Computed properties of WRuC (R3m)

This crystal was built from WMoC (R3m; itself made from Mo2N by substitution) by replacing Mo by Ru.

Structure relaxed by PBEsol in the program VASP. Relaxed separately: the machine-learned potential PET-MAD-S 1.6.

Computing times, on virtual CPUs of a shared server
Method | k-points | One run
PBEsol (VASP) | 16×16×16 | 88 s on 1 CPU
r2SCAN (VASP) | 16×16×16 | 2.3 min on 2 CPUs
PET-MAD-S 1.6 | n/a | under 1 s on 1 CPU
One run is the wall time to compute the 3-atom cell from scratch, at fixed geometry with those k-points, plus any analysis of its bands, orbitals and charges, which differs between methods.

The formation energy's elemental references include diamond-cubic C. The plasma energy is the unscreened one, from the bands' slopes on the Fermi surface, which was sampled on a fine grid of its own, and not on the k-mesh. It is not the plasmon's energy, which is shifted by transitions between bands. Among metals that have been measured, Drude fits to optical data mostly come within 10% of such values for simple and noble metals. They are up to about 40% lower for transition metals and their compounds, and lower still for strongly correlated ones. The mean over directions is a root mean square, and can be far from the value in any one direction: here the values in the basal plane and along c differ by a factor of up to 1.9. Spin-orbit coupling can matter with W: in tests on metals with 5d elements, it lowered the plasma energy by 5% typically and 17% at most. The product ρλ of resistivity and mean free path follows from the Fermi surface alone, which was sampled on a fine grid of its own, and not on the k-mesh. It assumes one mean free path λ for all electrons, and gives neither ρ nor λ by itself. The smaller it is, the less resistivity a thin film's or wire's surfaces add. As a guide to real films it is rough: among metals that have been measured, fits to resistivity against thickness match it for some, and are larger for most, at times tenfold. The mean over directions is a harmonic one, and can be far from the value in any one direction: here the values in the basal plane and along c differ by a factor of up to 2.8. Spin-orbit coupling can matter with W: in tests on W and Pt, it raised ρλ by 10 to 25%.

The crystal is trigonal (R3m). Its primitive cell in POSCAR format:
WRuC
1.0
-2.8938 0 0
1.4469 -2.5061 0
1.4469 0.8354 4.7607
C Ru W
1 1 1
Direct
0.9951 0.9975 0.9926
0.4875 0.2437 0.7312
0.5174 0.7587 0.2761

Property | PBEsol | PET-MAD-S 1.6
Formation energy (eV/atom) | 0.164 | 0.182
Volume per atom (Å³) | 11.51 | 11.59
Drude plasma energy (mean over directions), in eV | 4.23 | n/a
Resistivity times mean free path, ρλ (mean over directions), in 10⁻¹⁶ Ω m² | 10.54 | n/a

It has no band gap in PBEsol, and the states at the Fermi level are mainly Ru d and W d.

At 0 K, PET-MAD-S 1.6 finds no imaginary vibration in a supercell of 24 atoms. In PBEsol it is unstable against its elements.